Tetragonal YOsGe3 from first principles

This crystal was derived from LaOsGe3 (I4mm) by replacing La by Y.

Method
Structure relaxed by PBEsol in our DFT code. Also run on that structure: the hybrid HSE06 (our DFT code). Relaxed separately: the machine-learned potential PET-OMat-S.

Computing times, on virtual CPUs of a shared AMD EPYC server
Method | k-points | One run
PBEsol (our DFT code) | 9×9×9 | 42 s on 1 CPU
r2SCAN (VASP) | 9×9×9 | not given
HSE06 (our DFT code) | 7×7×7 | 3 min on 4 CPUs
RPA@r2SCAN (VASP) | n/a | not given
PET-OMat-S | n/a | under 1 s on 1 CPU
One run is the wall time to compute the 5-atom cell from scratch, at fixed geometry with those k-points, plus any analysis of its bands, orbitals and charges, which differs between methods. The RPA's time for a cell covers about twenty starts of its program, on the primitive cell and several k-meshes, which count as one run.

HSE06 tends to make a metal's bands too wide and its moments too large, so a GGA is often nearer to measurement. The density of states is a broadened average over interpolated bands, and can be 20% or more from the value at the Fermi level itself.

Structure
The crystal is tetragonal (I4mm). Its primitive cell in POSCAR format:
YOsGe3
1.0
-4.3372 0 0
0 4.3372 0
2.1686 -2.1686 -5.0121
Ge Y Os
3 1 1
Direct
0.4252 0.4252 0.8505
0.7632 0.2632 0.5264
0.2632 0.7632 0.5264
0.0005 0.0005 0.001
0.6581 0.6581 0.3162

Stability
At 0 K, PBEsol finds no imaginary vibration at the zone centre, though PET-OMat-S finds a vibration that is very soft or unstable. The RPA's numerical error is about 5 meV per atom in a crystal with a clear gap and 15 in one without, or at times three times that, so it doesn't resolve smaller differences. In RPA@r2SCAN (VASP), at the PBEsol geometry and so with some strain energy, this crystal's formation energy from the elements is −0.386 eV/atom.

Properties
Formation energy (eV/atom): PBEsol gives −0.445, PET-OMat-S gives −0.406
Volume per atom (Å³): PBEsol gives 18.86, PET-OMat-S gives 19.66
Bulk modulus (GPa): PET-OMat-S gives 103
Density of states at E_F (states/eV per atom): PBEsol gives 0.35, HSE06 gives 0.28
Shear modulus (GPa): PET-OMat-S gives 33
Debye temperature from elasticity (K): PET-OMat-S gives 247
Highest phonon at Γ (cm⁻¹): PBEsol gives 293, PET-OMat-S gives 276

It has no band gap in PBEsol, and the states at the Fermi level are mainly Ge p and Os d. It has none in HSE06 either.